Relaxed structures: TaIr2Ga

The outermost plane of Ga on both faces of a (100) film of TaIr2Ga was replaced by Si, Cd or In. The film has 16 atoms in its cell. They relaxed, at the in-plane lattice that an earlier step gave it.

A (100) film of TaIr2Ga, about 8 Å thick ({110} on the underlying tetragonal axes), relaxed in PBEsol (GPAW):
16
Lattice="7.414 0 0 0 4.0007 0 0 0 19.0011" pbc="T T F"
Ga 0 2 6.246
Ta 3.707 2 6.512
Ir 1.924 0 6.584
Ir 5.49 0 6.584
Ta 0 0 8.374
Ir 1.925 2 8.512
Ir 5.489 2 8.512
Ga 3.707 0 8.553
Ga 0 2 10.449
Ir 1.782 0 10.489
Ir 5.632 0 10.489
Ta 3.707 2 10.627
Ir 1.783 2 12.418
Ir 5.631 2 12.418
Ta 0 0 12.49
Ga 3.707 0 12.755

A (100) film of TaIr2Ga, about 8 Å thick ({110} on the underlying tetragonal axes), with Si for the outermost Ga, relaxed in PBEsol (GPAW):
16
Lattice="7.414 0 0 0 4.0007 0 0 0 19.5051" pbc="T T F"
Si 0 2 6.708
Ir 1.833 0 6.832
Ir 5.581 0 6.832
Ta 3.707 2 6.756
Ta 0 0 8.701
Ga 3.707 0 8.735
Ir 1.899 2 8.749
Ir 5.515 2 8.749
Ir 1.808 0 10.756
Ir 5.606 0 10.756
Ga 0 2 10.77
Ta 3.707 2 10.804
Ta 0 0 12.75
Ir 1.874 2 12.673
Ir 5.54 2 12.673
Si 3.707 0 12.797

A (100) film of TaIr2Ga, about 8 Å thick ({110} on the underlying tetragonal axes), with Cd for the outermost Ga, relaxed in PBEsol (GPAW):
16
Lattice="7.414 0 0 0 4.0007 0 0 0 19.5051" pbc="T T F"
Cd 0 2 6.216
Ir 1.983 0 6.847
Ir 5.431 0 6.847
Ta 3.707 2 6.771
Ta 0 0 8.595
Ir 1.94 2 8.772
Ir 5.474 2 8.772
Ga 3.707 0 8.856
Ga 0 2 10.649
Ir 1.767 0 10.733
Ir 5.647 0 10.733
Ta 3.707 2 10.91
Ta 0 0 12.734
Ir 1.724 2 12.658
Ir 5.69 2 12.658
Cd 3.707 0 13.289

A (100) film of TaIr2Ga, about 8 Å thick ({110} on the underlying tetragonal axes), with In for the outermost Ga, relaxed in PBEsol (GPAW):
16
Lattice="7.414 0 0 0 4.0007 0 0 0 19.5051" pbc="T T F"
In 0 2 6.216
Ir 1.96 0 6.824
Ir 5.454 0 6.824
Ta 3.707 2 6.763
Ta 0 0 8.611
Ga 3.707 0 8.829
Ir 1.928 2 8.762
Ir 5.486 2 8.762
Ir 1.779 0 10.743
Ir 5.635 0 10.743
Ga 0 2 10.676
Ta 3.707 2 10.894
Ta 0 0 12.742
Ir 1.747 2 12.681
Ir 5.667 2 12.681
In 3.707 0 13.289
